Crystal record: MgSnPb3Se3Te2 (Cm)

MgSnPb3Se3Te2 was derived from MgPb4Se3Te2 (Cm; itself made from PbSe by substitution) by replacing 25% of the Pb by Sn in an ordered pattern.

Method
Structure relaxed by PBE in the program VASP. Also run on that structure: the hybrid HSE06@PBE (GPAW). Relaxed separately: the machine-learned potential SevenNet-0.

Computing times, on virtual CPUs of a shared server
Method | k-points | One run
PBE (VASP) | 5×5×4 | not given
HSE06@PBE (GPAW) | 3×3×2 | 3.1 min on 4 CPUs
SevenNet-0 | n/a | under 1 s on 1 CPU
One run is the wall time to compute the 10-atom cell from scratch, at fixed geometry with those k-points, plus any analysis of its bands, orbitals and charges, which differs between methods.

A machine-learned potential finds that this structure, once disturbed, distorts and gains at least 7 meV per atom. Spin-orbit coupling is left out of the properties listed below, though the crystal holds Pb and Te.

Properties
Method | Band gap (eV) | Formation energy (eV/atom) | Volume per atom (Å³) | Harmonic-mean hole mass (m_e)
PBE | 0.48 | −0.554 | 30.32 | 0.20
HSE06@PBE | 0.77 | n/a | n/a | n/a
SevenNet-0 | n/a | −0.580 | 30.03 | n/a

In PBE the gap is nearly direct; the valence edge is mainly Te p, Sn s and Se p.

Stability
At 0 K, SevenNet-0 finds it unstable, with imaginary vibration at the zone centre (down to 107i cm⁻¹).

Structure
Monoclinic, Cm (No. 8), with a = 13.785 Å, b = 6.295 Å, c = 9.813 Å, β = 134.6°
Mg 2a (0.8159, 0, 0.225)
Se 2a (0.2985, 0, 0.194), 2a (0.0765, 0, 0.376), 2a (0.8886, 0, 0.562)
Te 2a (0.7099, 0, 0.830), 2a (0.5184, 0, 0.008)
Sn 2a (0.0155, 0, 0.025)
Pb 2a (0.5966, 0, 0.400), 2a (0.3887, 0, 0.579), 2a (0.1913, 0, 0.800)

Mg has 4 Se at 2.70 to 3.15 and 2 Te at 3.01 to 3.04 Å; Sn has 3 Se at 2.91 to 3.55 and 3 Te at 3.15 to 3.17 Å.